Relaxed structures: Ni3Ga4

Films of Ni3Ga4 with (001) faces were cut to different thicknesses. Each has the bulk's composition, and bare surfaces. The in-plane lattice was held at the bulk's, and all atoms relaxed.

Ni3Ga4 (C2/m), relaxed in PBEsol (GPAW):
{"group": "C2/m", "cell": {"a": 11.429, "b": 3.779, "c": 4.785, "beta": 106.65}, "sites": [["Ga", "4i", 0.0766, 0.5, 0.3091], ["Ga", "4i", 0.1702, 0, 0.8039], ["Ni", "2a", 0, 0, 0], ["Ni", "4i", 0.2127, 0, 0.3291]]}

The (001) surface of Ni3Ga4 (C2/m), 4.6 Å film, relaxed in PBEsol (GPAW):
7
Lattice="6.0199 -0.0023 0 -1.185 3.5889 0 0 0 16.0082" pbc="T T F"
Ni 3.242 1.071 6.6
Ga 1.311 2.423 6.712
Ga 4.045 3.326 6.986
Ni 1.299 0.429 8.004
Ga 3.388 1.119 9.022
Ga 0.101 2.023 9.296
Ni 4.19 3.374 9.408

The (001) surface of Ni3Ga4 (C2/m), 9.1 Å film, relaxed in PBEsol (GPAW):
14
Lattice="6.0199 -0.0023 0 -1.185 3.5889 0 0 0 20.5808" pbc="T T F"
Ni 3.23 1.066 6.565
Ga 1.267 2.408 6.678
Ga 4.045 3.326 6.988
Ni 1.283 0.424 7.934
Ga 3.419 1.129 8.91
Ga 0.264 2.077 9.401
Ni 4.255 3.395 9.489
Ni 4.476 1.478 11.091
Ga 2.447 2.798 11.18
Ga 0.477 0.158 11.671
Ni 2.613 0.863 12.647
Ga 4.686 1.547 13.593
Ga 1.444 2.467 13.903
Ni 0.666 0.22 14.016

The (001) surface of Ni3Ga4 (C2/m), 13.7 Å film, relaxed in PBEsol (GPAW):
21
Lattice="6.0199 -0.0023 0 -1.185 3.5889 0 0 0 25.1534" pbc="T T F"
Ni 3.23 1.067 6.561
Ga 1.264 2.407 6.683
Ga 4.045 3.326 6.996
Ni 1.285 0.424 7.928
Ga 3.427 1.131 8.903
Ga 0.259 2.076 9.39
Ni 4.259 3.397 9.493
Ni 4.477 1.478 11.083
Ga 2.427 2.792 11.149
Ga 0.497 0.164 11.669
Ni 2.597 0.858 12.577
Ga 4.697 1.551 13.485
Ga 1.583 2.513 14.004
Ni 0.718 0.237 14.07
Ni -0.25 1.908 15.66
Ga 3.75 3.228 15.764
Ga 1.768 0.584 16.25
Ni 3.91 1.291 17.225
Ga -0.036 1.978 18.158
Ga 2.746 2.897 18.47
Ni 1.964 0.649 18.592
